Relaxed structures from a DFT study of Ir on Zr's site in ZrSiO4 (I41/amd)

They can include metastable forms and reference structures, such as a clean host or a free molecule. Learned potentials proposed many of the starting structures, and made any amorphous part.

A periodic cell (IrO168Si42Zr41, charge -2, atomic moments summing to 1 μB), relaxed in r2SCAN:
252
Lattice="-13.2452 0 5.988 -6.6226 -13.2452 0 3.3113 3.3113 14.9701" pbc="T T T"
O -4.513 -8.276 0.373
Si -3.308 -4.968 0.749
O -6.618 -12.795 1.198
O -6.553 -10.358 1.151
Ir -6.471 -8.278 1.191
O -9.925 -12.818 1.813
O -3.298 -6.177 1.834
O -3.312 -3.745 1.82
Si -6.604 -11.552 2.242
Si -6.605 -5.004 2.242
Zr -3.309 -1.657 2.244
O -5.398 -1.661 2.67
O -1.219 -1.652 2.669
O -7.914 -8.279 2.788
O -5.137 -8.277 3.127
O -12.031 -11.607 3.315
O -7.834 -11.562 3.314
O -7.835 -4.992 3.315
O -5.398 -4.993 3.34
Zr -9.931 -11.578 3.733
Zr -9.932 -4.979 3.737
Zr -3.302 -4.978 3.747
Si -6.62 -1.661 3.738
Si -6.612 -8.278 3.776
O -9.963 -9.51 4.181
O -9.963 -7.046 4.181
O -3.152 -7.028 4.217
O -9.933 -2.879 4.165
O -3.307 -2.876 4.168
O -3.308 -0.435 4.164
O -13.238 -9.497 4.809
O -13.238 -7.052 4.809
O -6.62 -2.878 4.812
O -6.622 -0.441 4.812
O -0.002 -0.431 4.812
O -6.684 -9.5 4.863
O -6.685 -7.055 4.862
Zr -13.244 -11.588 5.23
Zr -6.623 -11.577 5.241
Si -9.948 -8.278 5.233
Zr -13.245 -4.954 5.235
Zr -6.626 -4.978 5.24
Si -9.93 -1.659 5.236
Si -3.308 -1.654 5.236
O -17.755 -11.602 5.648
O -15.325 -11.584 5.669
O -11.156 -11.595 5.663
O -8.714 -11.596 5.663
O -11.157 -4.957 5.667
O -8.716 -4.957 5.666
O -4.526 -4.975 5.669
O -2.08 -4.932 5.68
O -15.327 -8.276 6.275
O -11.163 -8.276 6.317
O -8.736 -8.278 6.322
O -4.52 -8.278 6.286
O -11.147 -1.654 6.311
O -8.711 -1.658 6.309
O -4.529 -1.656 6.308
O -2.089 -1.654 6.309
Si -16.552 -11.585 6.735
Si -9.935 -11.591 6.73
Zr -13.258 -8.272 6.727
Zr -6.631 -8.278 6.737
Si -9.936 -4.96 6.735
Si -3.308 -4.962 6.742
Zr -6.622 -1.655 6.729
Zr -13.244 -1.618 6.726
O -13.239 -10.369 7.157
O -6.62 -10.372 7.175
O -13.242 -6.175 7.159
O -6.626 -6.185 7.171
O -13.241 -3.73 7.156
O -6.626 -3.744 7.16
O -6.617 0.436 7.157
O 0.005 0.435 7.163
O -16.544 -10.376 7.82
O -9.933 -10.373 7.805
O -9.935 -6.18 7.809
O -3.309 -6.187 7.807
O -9.933 -3.742 7.81
O -3.32 -3.74 7.81
O -9.932 0.436 7.805
O -3.311 0.435 7.801
Si -13.239 -11.589 8.228
Zr -16.545 -8.277 8.237
Zr -9.94 -8.278 8.224
Zr -3.307 -8.28 8.233
Si -13.241 -4.95 8.226
Si -6.627 -4.961 8.234
Zr -3.31 -1.654 8.236
Zr -9.934 -1.648 8.231
Si 0.003 1.651 8.238
O -14.444 -8.276 8.634
O -12.018 -8.276 8.664
O -7.846 -8.277 8.655
O -5.404 -8.283 8.65
O -7.842 -1.655 8.651
O -5.406 -1.652 8.651
O -1.215 -1.653 8.654
O -12.021 -1.646 8.658
O -18.643 -11.563 9.327
O -14.453 -11.6 9.305
O -12.019 -11.586 9.3
O -12.021 -4.96 9.299
O -7.848 -4.961 9.305
O -5.406 -4.961 9.296
O -14.454 -4.945 9.306
O -1.219 1.647 9.306
O 1.223 1.653 9.308
Zr -16.545 -11.575 9.735
Si -13.243 -8.278 9.727
Si -6.624 -8.282 9.725
Zr -9.933 -4.965 9.733
Zr -3.316 -4.966 9.74
Si -6.625 -1.652 9.726
Si 0.004 -1.653 9.728
Si -13.243 -1.647 9.726
Zr -3.309 1.655 9.727
O -3.312 -0.429 10.132
O -16.397 -9.526 10.203
O -9.928 -9.5 10.151
O -9.932 -7.059 10.154
O -3.314 -7.073 10.15
O -9.934 -2.871 10.154
O -3.312 -2.86 10.15
O -9.928 -0.433 10.152
O -13.246 -9.497 10.802
O -6.636 -9.507 10.79
O -13.247 -7.058 10.8
O -6.623 -7.061 10.792
O -13.238 -2.867 10.799
O -6.626 -2.872 10.794
O -6.632 -0.431 10.793
O 0.017 -0.429 10.793
Si -16.515 -8.278 11.229
Si -9.929 -8.281 11.223
Si -3.31 -8.296 11.223
Zr -13.245 -4.962 11.219
Zr -6.614 -4.966 11.231
Si -9.929 -1.65 11.225
Si -3.312 -1.638 11.224
Zr -6.62 1.65 11.227
Zr 0.003 1.654 11.233
O -11.16 -4.968 11.643
O -4.539 -4.967 11.61
O -2.101 -4.967 11.604
O -4.528 1.647 11.649
O -17.769 -11.584 11.655
O -15.324 -11.623 11.664
O -8.727 -4.968 11.65
O -2.092 1.644 11.65
O 2.097 1.669 11.651
O -15.325 -8.278 12.345
O -11.152 -8.287 12.291
O -8.711 -8.282 12.296
O -4.55 -8.342 12.264
O -8.713 -1.656 12.299
O -11.152 -1.647 12.293
O -4.551 -1.594 12.265
O -2.072 -1.589 12.265
Zr -13.24 -8.28 12.73
Zr -6.61 -8.273 12.722
Si -9.945 -4.972 12.723
Si -3.32 -4.966 12.719
Zr -13.241 -1.651 12.719
Zr -6.61 -1.663 12.724
Zr -0.009 -1.658 12.724
Si -9.927 1.648 12.726
Si -3.31 1.634 12.729
O -13.241 -10.372 13.149
O -6.632 -10.372 13.146
O -13.243 -6.184 13.142
O -6.64 -6.184 13.133
O -6.64 -3.752 13.133
O -13.236 -3.743 13.143
O -6.623 0.435 13.147
O 0.016 0.44 13.145
O -3.312 -6.303 13.579
O -3.312 -3.63 13.579
O -16.55 -10.376 13.793
O -9.934 -10.379 13.79
O -9.964 -6.198 13.786
O -9.965 -3.746 13.786
O -9.939 0.431 13.801
O -3.311 0.425 13.808
Zr -9.929 -8.29 14.218
Zr -3.305 -8.196 14.219
Si -13.247 -4.964 14.215
Si -6.646 -4.968 14.227
Zr -9.93 -1.662 14.221
Zr -3.305 -1.737 14.219
Si -6.62 1.651 14.22
Si 0.002 1.656 14.22
O -12.023 -8.28 14.64
O -7.846 -8.285 14.644
O -5.41 -8.276 14.637
O -12.025 -1.653 14.639
O -7.848 -1.651 14.646
O -5.41 -1.659 14.639
O -1.2 -1.644 14.631
O -14.458 -8.28 14.657
O -7.925 -4.968 15.242
O -14.473 -4.964 15.274
O -12.037 -4.968 15.293
O -5.508 -4.968 15.345
O -7.841 1.654 15.291
O -5.403 1.652 15.293
O -1.217 1.652 15.293
O 1.22 1.657 15.293
Si -13.235 -8.281 15.722
Si -6.622 -8.282 15.713
Zr -9.952 -4.974 15.725
Si -6.623 -1.653 15.715
Zr -3.31 1.62 15.71
Zr -9.931 1.654 15.718
O -16.555 -9.506 16.121
O -9.935 -9.515 16.138
O -9.944 -7.074 16.139
O -9.945 -2.871 16.141
O -3.243 -2.887 16.123
O -9.936 -0.434 16.144
O -3.307 -0.45 16.168
O -13.222 -9.506 16.785
O -13.237 -7.06 16.789
O -6.656 -7.08 16.8
O -13.244 -2.873 16.785
O -6.657 -2.855 16.802
O -6.617 -0.428 16.784
Si -9.937 -8.295 17.21
Zr -13.268 -4.966 17.216
Zr -6.616 -4.967 17.166
Si -9.938 -1.654 17.216
Zr -6.618 1.655 17.217
O -11.168 -4.967 17.649
O -8.728 -4.968 17.624
O -4.528 1.647 17.638
O -8.712 1.666 17.64
O -15.316 -8.343 18.252
O -11.154 -8.284 18.288
O -11.157 -1.654 18.288
O -8.72 -1.643 18.289
Zr -13.252 -8.276 18.713
Si -9.936 -4.963 18.707
Si -9.931 1.677 18.718
O -13.272 -6.184 19.131
O -13.272 -3.749 19.13
O -6.608 2.87 19.134
O -9.934 0.447 19.78
O -9.931 2.887 19.796
Si -13.284 -4.966 20.218
O -12.016 -1.659 20.64

A periodic cell (IrO64Si16Zr15, charge -2, atomic moments summing to 1 μB), relaxed in r2SCAN:
96
Lattice="6.6226 -6.6226 5.988 6.6226 6.6226 5.988 -6.6226 -6.6226 5.988" pbc="T T T"
O -1.225 -1.657 2.683
O 1.231 -1.657 2.689
Si 0.002 -1.655 3.742
Zr 3.319 1.662 3.743
O 3.382 -2.869 4.187
O 3.369 -0.438 4.185
O 0.001 -2.882 4.801
O 0 -0.426 4.794
Zr 0.003 -4.982 5.23
Si 3.383 -1.651 5.284
O -4.52 -4.965 5.656
O -2.088 -4.965 5.663
O 2.093 -4.96 5.664
O 4.524 -4.976 5.656
O 2.093 1.649 5.664
O 4.526 1.664 5.659
O 2.101 -1.658 6.288
O 4.532 -1.64 6.439
Si -3.312 -4.964 6.735
Si 3.316 -4.964 6.736
Zr 0.005 -1.652 6.727
Ir 6.659 -1.618 6.733
Si 3.316 1.653 6.737
Zr 6.626 4.972 6.746
O 6.639 -3.746 7.032
O 6.64 0.47 7.05
O 0.005 -3.74 7.137
O -0.002 -6.17 7.165
O 6.623 -6.177 7.182
O 6.621 2.884 7.181
O -3.317 -6.187 7.808
O 3.32 -6.187 7.808
O -3.302 -3.754 7.814
O 3.303 -3.756 7.816
O 3.314 0.445 7.816
O 3.314 2.877 7.809
Zr -3.296 -8.278 8.235
Zr 3.298 -8.277 8.242
Si 0 -4.946 8.225
Si 6.629 -4.895 8.188
Si 6.628 1.618 8.201
Zr 3.341 -1.654 8.258
O -1.23 -8.263 8.574
O 1.23 -8.256 8.593
O 1.206 -1.656 8.643
O -1.221 -1.657 8.652
O 7.93 -1.691 8.898
O 5.228 -1.675 9.002
O -1.234 -4.901 9.273
O 1.231 -4.919 9.276
O 5.41 -4.897 9.283
O 7.843 -4.91 9.287
O 5.407 1.607 9.289
O 7.845 1.62 9.292
Si -0.008 -8.294 9.67
Zr 3.308 -4.954 9.732
Si -0.004 -1.661 9.73
Zr 3.298 1.644 9.73
Zr 9.949 1.65 9.728
Si 6.608 -1.665 9.79
O 3.262 -9.494 10.171
O 3.277 -7.057 10.169
O 3.193 -2.897 10.193
O 10.003 -2.89 10.186
O 3.208 -0.418 10.192
O 9.984 -0.426 10.184
O -0.017 -9.675 10.454
O -0.033 -6.973 10.564
O 0 -2.878 10.808
O 0 -0.452 10.818
O 6.637 -2.887 10.885
O 6.645 -0.427 10.866
Zr 0.004 -11.561 11.2
Zr 0.002 -5.006 11.201
Zr 6.623 -4.954 11.224
Si 3.276 -1.657 11.231
Si 9.956 -1.657 11.235
Si 3.273 -8.274 11.26
O 2.099 -4.97 11.646
O 4.533 -4.969 11.652
O 4.541 -8.282 12.279
O 2.083 -1.654 12.335
O 4.516 -1.656 12.273
O 8.732 -1.659 12.295
O 11.162 -1.652 12.323
O 2.124 -8.261 12.41
Si 3.309 -4.971 12.724
Zr 6.622 -1.657 12.724
O 6.626 -6.196 13.111
O 6.624 -3.763 13.176
O 3.308 -6.18 13.803
O 3.31 -3.747 13.796
Zr 3.272 -8.277 14.244
Si 6.622 -5.004 14.217
O 5.382 -5.087 15.254
O 7.861 -5.073 15.256

A periodic cell (IrO168Si42Zr41, atomic moments summing to 1 μB), relaxed in r2SCAN:
252
Lattice="-13.2452 0 5.988 -6.6226 -13.2452 0 3.3113 3.3113 14.9701" pbc="T T T"
O -4.641 -8.275 0.37
Si -3.32 -4.969 0.745
O -6.627 -12.777 1.179
O -6.629 -10.355 1.166
O -9.938 -12.806 1.827
O -3.322 -6.19 1.822
O -3.318 -3.752 1.825
Si -6.628 -5.035 2.238
Zr -3.316 -1.657 2.242
Si -6.628 -11.569 2.258
O -7.839 -8.285 2.72
O -5.424 -8.283 2.721
O -5.407 -1.67 2.668
O -1.224 -1.647 2.671
O -12.033 -11.589 3.318
O -7.847 -11.573 3.332
O -7.844 -5.015 3.321
O -5.411 -5.016 3.321
Zr -9.942 -11.592 3.744
Zr -9.938 -4.965 3.742
Zr -3.315 -4.966 3.74
Si -6.627 -1.661 3.739
Si -6.632 -8.288 3.837
O -9.933 -9.493 4.166
O -9.935 -7.066 4.165
O -3.328 -7.066 4.164
O -9.935 -2.878 4.17
O -3.316 -2.876 4.166
O -3.317 -0.436 4.168
O -13.27 -9.494 4.817
O -13.269 -7.061 4.816
O -6.627 -2.88 4.812
O -6.626 -0.44 4.811
O -0.003 -0.442 4.818
O -6.632 -9.515 4.859
O -6.632 -7.059 4.857
Zr -13.258 -11.591 5.235
Si -9.946 -8.279 5.248
Zr -13.256 -4.956 5.238
Zr -6.627 -4.954 5.245
Si -9.936 -1.654 5.239
Si -3.314 -1.657 5.24
Zr -6.628 -11.614 5.258
O -17.781 -11.597 5.66
O -15.344 -11.587 5.667
O -11.162 -11.579 5.661
O -8.722 -11.588 5.666
O -11.159 -4.973 5.664
O -8.719 -4.967 5.664
O -4.534 -4.964 5.663
O -2.093 -4.971 5.66
O -15.428 -8.275 6.316
O -11.173 -8.277 6.309
O -8.725 -8.279 6.321
O -4.544 -8.281 6.318
O -11.154 -1.652 6.313
O -8.716 -1.654 6.311
O -4.536 -1.657 6.309
O -2.093 -1.657 6.309
Si -16.567 -11.588 6.736
Si -9.944 -11.585 6.736
Zr -13.271 -8.274 6.718
Si -9.94 -4.968 6.738
Si -3.312 -4.968 6.736
Zr -6.627 -1.651 6.74
Zr -13.248 -1.631 6.733
Zr -6.632 -8.282 6.786
O -13.26 -10.361 7.157
O -6.631 -10.379 7.177
O -13.257 -6.186 7.159
O -6.63 -6.183 7.17
O -13.247 -3.739 7.161
O -6.63 -3.744 7.157
O -6.629 0.443 7.157
O -0.003 0.428 7.167
O -16.575 -10.366 7.811
O -9.941 -10.365 7.809
O -9.937 -6.188 7.811
O -3.314 -6.192 7.802
O -9.938 -3.748 7.808
O -3.31 -3.745 7.804
O -9.941 0.44 7.813
O -3.321 0.438 7.8
Si -13.254 -11.582 8.23
Zr -16.529 -8.277 8.232
Zr -9.948 -8.277 8.241
Zr -3.31 -8.28 8.24
Si -13.248 -4.962 8.231
Si -6.629 -4.96 8.237
Zr -9.937 -1.656 8.232
Zr -3.313 -1.656 8.236
Si -0.005 1.645 8.245
O -14.469 -8.279 8.648
O -12.037 -8.277 8.647
O -7.848 -8.278 8.67
O -5.415 -8.28 8.67
O -7.847 -1.658 8.655
O -5.411 -1.654 8.655
O -1.216 -1.661 8.656
O -12.029 -1.645 8.657
O -18.656 -11.572 9.321
O -14.475 -11.58 9.301
O -12.034 -11.583 9.301
O -14.468 -4.969 9.303
O -12.027 -4.968 9.304
O -7.846 -4.96 9.308
O -5.407 -4.96 9.3
O -1.227 1.648 9.311
O 1.217 1.649 9.311
Zr -16.561 -11.593 9.733
Si -13.247 -8.279 9.727
Si -6.631 -8.279 9.749
Zr -9.929 -4.966 9.737
Zr -3.313 -4.97 9.73
Si -13.248 -1.658 9.729
Si -6.629 -1.654 9.732
Si 0.003 -1.66 9.732
Zr -3.317 1.656 9.73
O -3.315 -7.073 10.139
O -3.316 -0.429 10.124
O -16.576 -9.493 10.152
O -9.942 -9.495 10.156
O -9.939 -7.059 10.157
O -9.936 -2.875 10.153
O -3.314 -2.867 10.158
O -9.937 -0.436 10.158
O -13.253 -9.498 10.798
O -6.632 -9.504 10.811
O -13.252 -7.06 10.796
O -6.634 -7.057 10.814
O -13.247 -2.879 10.799
O -6.624 -2.872 10.807
O -6.645 -0.427 10.793
O 0.014 -0.435 10.796
Si -16.566 -8.28 11.235
Si -9.935 -8.278 11.232
Si -3.316 -8.284 11.222
Zr -13.241 -4.971 11.223
Zr -6.602 -4.965 11.234
Si -9.932 -1.659 11.229
Si -3.315 -1.633 11.217
Zr -6.626 1.653 11.227
Zr -0.005 1.65 11.234
O -15.345 -11.582 11.649
O -4.527 -4.998 11.615
O -2.102 -4.998 11.614
O -17.783 -11.594 11.658
O -11.144 -4.969 11.656
O -8.699 -4.968 11.659
O -2.099 1.65 11.653
O -4.536 1.651 11.651
O 2.09 1.662 11.655
O -15.342 -8.28 12.299
O -11.157 -8.278 12.301
O -8.717 -8.278 12.305
O -4.54 -8.292 12.288
O -11.154 -1.66 12.301
O -8.714 -1.661 12.303
O -4.55 -1.575 12.265
O -2.081 -1.576 12.265
Zr -13.246 -8.282 12.725
Zr -6.622 -8.276 12.733
Si -9.919 -4.972 12.726
Si -3.315 -4.951 12.718
Zr -13.245 -1.667 12.73
Zr -6.614 -1.654 12.726
Zr -0.015 -1.657 12.723
Si -3.317 1.646 12.729
Si -9.937 1.654 12.728
O -13.248 -10.37 13.15
O -13.239 -6.191 13.141
O -13.239 -3.754 13.141
O -6.639 0.439 13.144
O 0.006 0.438 13.149
O -6.632 -10.37 13.154
O -6.567 -6.185 13.168
O -6.559 -3.748 13.162
O -3.314 -3.611 13.576
O -3.314 -6.202 13.733
O -16.562 -10.371 13.799
O -9.939 -10.375 13.798
O -9.917 -6.188 13.804
O -9.917 -3.756 13.805
O -9.934 0.433 13.798
O -3.316 0.437 13.811
Zr -9.933 -8.292 14.225
Zr -3.317 -8.224 14.207
Si -13.234 -4.973 14.216
Si -6.518 -4.965 14.239
Zr -9.93 -1.658 14.224
Zr -3.316 -1.699 14.194
Si -6.629 1.654 14.221
Si -0.004 1.655 14.223
O -14.463 -8.279 14.644
O -12.025 -8.279 14.645
O -5.408 -8.284 14.647
O -12.023 -1.667 14.645
O -5.411 -1.646 14.64
O -1.22 -1.649 14.638
O -7.845 -8.275 14.653
O -7.846 -1.661 14.651
O -14.459 -4.969 15.28
O -12.013 -4.972 15.286
O -7.765 -4.966 15.303
O -5.306 -4.963 15.343
O -5.41 1.648 15.295
O -1.222 1.65 15.299
O -7.847 1.653 15.295
O 1.215 1.658 15.299
Si -13.244 -8.279 15.719
Si -6.623 -8.277 15.722
Zr -9.93 -4.973 15.708
Si -6.622 -1.658 15.718
Zr -3.317 1.619 15.714
Zr -9.939 1.652 15.724
O -16.559 -9.505 16.138
O -9.938 -9.513 16.144
O -9.932 -7.064 16.145
Ir -3.321 -5.008 16.063
O -9.93 -2.886 16.146
O -3.318 -2.942 16.113
O -9.937 -0.443 16.145
O -3.316 -0.492 16.153
O -13.246 -9.501 16.788
O -13.241 -7.061 16.793
O -6.619 -7.056 16.798
O -13.247 -2.879 16.793
O -6.621 -2.878 16.794
O -6.625 -0.441 16.797
Si -9.941 -8.29 17.213
Zr -13.268 -4.97 17.213
Zr -6.672 -4.965 17.217
Si -9.939 -1.663 17.217
Zr -6.629 1.657 17.213
O -11.172 -4.97 17.636
O -8.733 -4.971 17.64
O -4.534 1.639 17.637
O -8.717 1.656 17.644
O -15.338 -8.292 18.275
O -11.159 -8.281 18.289
O -11.158 -1.661 18.291
O -8.719 -1.663 18.291
Zr -13.257 -8.276 18.713
Si -9.963 -4.967 18.711
Si -9.938 1.67 18.718
O -13.319 -3.751 19.145
O -6.621 2.874 19.134
O -13.31 -6.186 19.151
O -9.938 0.445 19.788
O -9.937 2.887 19.793
Si -13.364 -4.966 20.223
O -12.029 -1.66 20.638

A periodic cell (IrO64Si16Zr15, atomic moments summing to 0.9 μB), relaxed in r2SCAN:
96
Lattice="6.6226 -6.6226 5.988 6.6226 6.6226 5.988 -6.6226 -6.6226 5.988" pbc="T T T"
O -1.224 -1.661 2.677
O 1.225 -1.662 2.687
Si -0.002 -1.67 3.746
Zr 3.333 1.648 3.754
O 3.354 -2.882 4.195
O 3.396 -0.45 4.191
O -0.007 -2.896 4.802
O -0.006 -0.456 4.829
Zr 0.004 -4.983 5.237
Si 3.402 -1.666 5.279
O -4.527 -4.979 5.665
O -2.088 -4.97 5.668
O 2.096 -4.973 5.666
O 4.537 -4.983 5.672
O 2.09 1.644 5.672
O 4.525 1.672 5.664
O 2.136 -1.656 6.31
O 4.589 -1.672 6.414
Si -3.311 -4.971 6.743
Si 3.315 -4.975 6.745
Zr 0.012 -1.661 6.73
Si 3.313 1.651 6.742
Ir 6.731 -1.797 6.848
Zr 6.622 4.933 6.753
O 6.666 0.344 7.046
O 6.686 -3.8 7.111
O 0.002 -3.739 7.116
O 0.002 -6.186 7.21
O 6.619 -6.196 7.162
O 6.622 2.804 7.183
O -3.298 -6.191 7.821
O 3.303 -6.197 7.82
O 3.329 -3.756 7.813
O -3.344 -3.745 7.811
O 3.288 0.438 7.822
O 3.325 2.869 7.819
Zr -3.303 -8.288 8.248
Zr 3.3 -8.289 8.247
Si 6.636 -4.986 8.243
Si 0.001 -4.923 8.235
Zr 3.301 -1.664 8.246
Si 6.635 1.527 8.196
O -1.219 -8.357 8.645
O 7.754 -1.601 8.648
O 1.217 -8.368 8.664
O -1.225 -1.661 8.665
O 1.203 -1.663 8.651
O 5.312 -1.68 8.787
O 5.41 -4.957 9.304
O 7.849 -4.988 9.317
O -1.245 -4.815 9.266
O 1.243 -4.825 9.27
O 5.413 1.544 9.284
O 7.845 1.572 9.294
Si -0.009 -8.192 9.725
Zr 3.297 -4.958 9.738
Si -0.003 -1.646 9.739
Zr 3.321 1.638 9.733
Zr 9.928 1.657 9.737
Si 6.567 -1.66 9.78
O 3.298 -9.511 10.176
O 3.249 -7.07 10.177
O 3.282 -2.88 10.176
O 9.887 -2.865 10.154
O 3.263 -0.437 10.178
O 9.926 -0.444 10.161
O -0.002 -6.809 10.47
O 6.656 -2.891 10.821
O -0.001 -2.842 10.835
O -0.001 -0.418 10.802
O -0.043 -9.306 10.939
O 6.63 -0.453 10.854
Zr 0.004 -11.596 11.224
Si 3.267 -8.293 11.243
Zr 0.006 -4.958 11.201
Zr 6.625 -4.979 11.242
Si 3.293 -1.66 11.244
Si 9.926 -1.658 11.243
O 2.105 -4.957 11.649
O 4.54 -4.976 11.66
O 4.49 -8.277 12.315
O 2.083 -1.662 12.327
O 4.527 -1.661 12.3
O 8.715 -1.655 12.322
O 11.154 -1.667 12.302
O 2.067 -8.319 12.375
Si 3.315 -4.972 12.728
Zr 6.621 -1.67 12.752
O 6.623 -3.766 13.136
O 6.625 -6.2 13.179
O 3.323 -6.194 13.803
O 3.304 -3.757 13.811
Zr 3.335 -8.281 14.248
Si 6.623 -4.961 14.228
O 5.411 -4.93 15.313
O 7.832 -4.915 15.316

A periodic cell (IrO64Si16Zr15, charge +2, net moment 1 μB), relaxed in HSE06:
96
Lattice="6.6226 -6.6226 5.988 6.6226 6.6226 5.988 -6.6226 -6.6226 5.988" pbc="T T T"
O -1.22 -1.669 2.673
O 1.22 -1.669 2.673
Si 0 -1.676 3.741
Zr 3.333 1.656 3.752
O 3.383 -2.882 4.197
O 3.416 -0.448 4.189
O 0 -2.889 4.816
O 0 -0.473 4.841
Zr 0.001 -4.979 5.241
Si 3.432 -1.663 5.252
O -4.546 -4.971 5.672
O -2.105 -4.967 5.658
O 2.106 -4.967 5.658
O 4.547 -4.971 5.672
O 2.094 1.639 5.668
O 4.525 1.669 5.659
O 2.224 -1.655 6.339
O 4.706 -1.665 6.387
Si -3.32 -4.965 6.746
Si 3.321 -4.965 6.745
Zr 0 -1.666 6.704
Si 3.315 1.649 6.742
Zr 6.623 4.92 6.761
Ir 6.622 -1.807 6.937
O 6.623 -6.161 7.145
O 0 -3.73 7.106
O 6.623 -3.74 7.135
O 6.623 0.258 7.08
O 0 -6.175 7.19
O 6.623 2.75 7.165
O -3.301 -6.179 7.831
O 3.301 -6.179 7.83
O -3.364 -3.73 7.804
O 3.364 -3.73 7.804
O 3.321 0.422 7.817
O 3.318 2.858 7.834
Zr -3.295 -8.286 8.242
Zr 3.296 -8.285 8.244
Si 0 -4.917 8.225
Si 6.623 1.509 8.212
Si 6.623 -4.998 8.266
Zr 3.239 -1.66 8.275
O -1.202 -1.663 8.643
O 1.203 -1.663 8.644
O 5.473 -1.678 8.599
O 7.773 -1.678 8.599
O -1.207 -8.358 8.673
O 1.207 -8.357 8.673
O 5.403 -4.972 9.316
O 7.843 -4.972 9.316
O -1.241 -4.808 9.263
O 1.241 -4.808 9.263
O 5.41 1.55 9.296
O 7.835 1.55 9.296
Si 0 -8.149 9.74
Zr 3.291 -4.966 9.74
Si 0 -1.653 9.737
Zr 3.322 1.655 9.735
Zr 9.922 1.655 9.735
Si 6.623 -1.679 9.79
O 3.351 -2.856 10.15
O 3.24 -9.505 10.185
O 3.207 -7.07 10.177
O 9.895 -2.856 10.15
O 3.316 -0.451 10.155
O 9.93 -0.451 10.155
O 0 -6.785 10.504
O 6.623 -2.899 10.81
O 0 -2.833 10.84
O 6.623 -0.463 10.82
O 0 -0.431 10.804
O 0 -9.227 11.035
Zr 0 -11.649 11.2
Si 3.191 -8.286 11.24
Zr 6.622 -4.992 11.25
Zr 0 -4.932 11.181
Si 3.315 -1.657 11.252
Si 9.93 -1.657 11.251
O 2.097 -4.954 11.646
O 4.529 -4.983 11.656
O 4.399 -8.278 12.328
O 2.091 -1.663 12.314
O 4.533 -1.655 12.325
O 8.713 -1.656 12.325
O 11.154 -1.663 12.315
O 1.917 -8.288 12.375
Si 3.307 -4.974 12.73
Zr 6.622 -1.672 12.774
O 6.623 -3.774 13.13
O 6.623 -6.208 13.17
O 3.302 -6.201 13.804
O 3.304 -3.765 13.822
Si 6.623 -4.968 14.223
Zr 3.385 -8.281 14.264
O 5.42 -4.938 15.322
O 7.825 -4.938 15.322

A periodic cell (IrO64Si16Zr15, charge +1), relaxed in HSE06:
96
Lattice="6.6226 -6.6226 5.988 6.6226 6.6226 5.988 -6.6226 -6.6226 5.988" pbc="T T T"
O -1.221 -1.668 2.675
O 1.221 -1.668 2.675
Si 0 -1.675 3.742
Zr 3.329 1.654 3.75
O 3.362 -2.883 4.193
O 3.396 -0.451 4.185
O 0 -2.889 4.814
O 0 -0.473 4.842
Zr 0.001 -4.977 5.235
Si 3.419 -1.665 5.259
O -4.531 -4.99 5.665
O -2.097 -4.972 5.662
O 2.097 -4.972 5.661
O 4.532 -4.99 5.665
O 2.09 1.643 5.67
O 4.517 1.677 5.656
O 2.189 -1.655 6.332
O 4.644 -1.665 6.386
Si -3.314 -4.974 6.745
Si 3.314 -4.974 6.744
Zr 0 -1.665 6.715
Si 3.311 1.653 6.742
Zr 6.623 4.927 6.754
Ir 6.621 -1.802 6.934
O 6.623 -3.794 7.132
O 0 -3.736 7.11
O 6.623 0.315 7.077
O 0 -6.18 7.193
O 6.623 -6.189 7.154
O 6.623 2.785 7.173
O -3.297 -6.188 7.828
O 3.297 -6.188 7.828
O -3.348 -3.745 7.807
O 3.348 -3.745 7.807
O 3.305 0.433 7.821
O 3.317 2.863 7.83
Zr -3.298 -8.287 8.248
Si 0 -4.922 8.231
Zr 3.262 -1.662 8.249
Si 6.623 1.526 8.206
Zr 3.299 -8.286 8.251
Si 6.623 -4.998 8.256
O -1.207 -1.661 8.647
O 1.207 -1.661 8.647
O 5.465 -1.679 8.6
O 7.781 -1.68 8.599
O -1.207 -8.36 8.678
O 1.208 -8.359 8.678
O 5.406 -4.988 9.322
O 7.84 -4.988 9.322
O -1.241 -4.816 9.267
O 1.241 -4.816 9.268
O 5.411 1.568 9.298
O 7.834 1.568 9.299
Zr 3.295 -4.968 9.738
Si 0 -1.646 9.737
Zr 3.32 1.652 9.737
Zr 9.924 1.652 9.736
Si 0 -8.158 9.751
Si 6.623 -1.68 9.775
O 3.356 -2.859 10.146
O 9.889 -2.86 10.146
O 3.327 -0.455 10.149
O 9.918 -0.454 10.149
O 3.261 -9.506 10.181
O 3.226 -7.073 10.174
O 0 -6.784 10.498
O 6.623 -2.898 10.807
O 0 -2.832 10.837
O 6.623 -0.465 10.815
O 0 -0.422 10.803
O 0.001 -9.226 11.043
Zr 0 -11.622 11.233
Si 3.205 -8.288 11.247
Zr 6.622 -4.995 11.244
Zr 0 -4.941 11.201
Si 3.32 -1.659 11.245
Si 9.926 -1.659 11.244
O 2.106 -4.945 11.643
O 4.533 -4.98 11.658
O 4.432 -8.278 12.321
O 2.095 -1.663 12.309
O 4.536 -1.658 12.322
O 8.71 -1.658 12.322
O 11.149 -1.664 12.309
O 1.979 -8.288 12.374
Si 3.312 -4.969 12.73
Zr 6.622 -1.672 12.773
O 6.623 -3.768 13.131
O 6.623 -6.202 13.178
O 3.318 -6.19 13.808
O 3.305 -3.759 13.819
Zr 3.361 -8.283 14.24
Si 6.623 -4.959 14.23
O 5.421 -4.92 15.328
O 7.824 -4.92 15.328
